Relaxed structures: InP

Hydrostatic pressure was applied to InP. The atoms and the lattice relaxed at each pressure.

InP (F-43m), relaxed in PBEsol+SOC (VASP):
{"group": "F-43m", "cell": {"a": 5.877}, "sites": [["In", "4a", 0, 0, 0], ["P", "4c", 0.25, 0.25, 0.25]]}

InP (F-43m), relaxed in vdW-DF-cx (SIESTA):
{"group": "F-43m", "cell": {"a": 5.934}, "sites": [["In", "4a", 0, 0, 0], ["P", "4c", 0.25, 0.25, 0.25]]}

InP (F-43m), at 1 GPa, relaxed in PBEsol (Quantum ESPRESSO):
{"group": "F-43m", "cell": {"a": 5.846}, "sites": [["In", "4a", 0, 0, 0], ["P", "4c", 0.25, 0.25, 0.25]]}

InP (F-43m), at 1 GPa, relaxed in PBEsol+SOC (VASP):
{"group": "F-43m", "cell": {"a": 5.848}, "sites": [["In", "4a", 0, 0, 0], ["P", "4c", 0.25, 0.25, 0.25]]}

InP (F-43m), at 1 GPa, relaxed in r2SCAN (VASP):
{"group": "F-43m", "cell": {"a": 5.877}, "sites": [["In", "4a", 0, 0, 0], ["P", "4c", 0.25, 0.25, 0.25]]}

InP (F-43m), at 1 GPa, relaxed in vdW-DF-cx (SIESTA):
{"group": "F-43m", "cell": {"a": 5.904}, "sites": [["In", "4a", 0, 0, 0], ["P", "4c", 0.25, 0.25, 0.25]]}

InP (F-43m), at 2 GPa, relaxed in PBEsol+SOC (VASP):
{"group": "F-43m", "cell": {"a": 5.822}, "sites": [["In", "4a", 0, 0, 0], ["P", "4c", 0.25, 0.25, 0.25]]}

InP (F-43m), at 2 GPa, relaxed in vdW-DF-cx (SIESTA):
{"group": "F-43m", "cell": {"a": 5.877}, "sites": [["In", "4a", 0, 0, 0], ["P", "4c", 0.25, 0.25, 0.25]]}

InP (F-43m), at 3 GPa, relaxed in PBEsol+SOC (VASP):
{"group": "F-43m", "cell": {"a": 5.797}, "sites": [["In", "4a", 0, 0, 0], ["P", "4c", 0.25, 0.25, 0.25]]}

InP (F-43m), at 3 GPa, relaxed in r2SCAN (VASP):
{"group": "F-43m", "cell": {"a": 5.827}, "sites": [["In", "4a", 0, 0, 0], ["P", "4c", 0.25, 0.25, 0.25]]}

InP (F-43m), at 3 GPa, relaxed in vdW-DF-cx (SIESTA):
{"group": "F-43m", "cell": {"a": 5.851}, "sites": [["In", "4a", 0, 0, 0], ["P", "4c", 0.25, 0.25, 0.25]]}
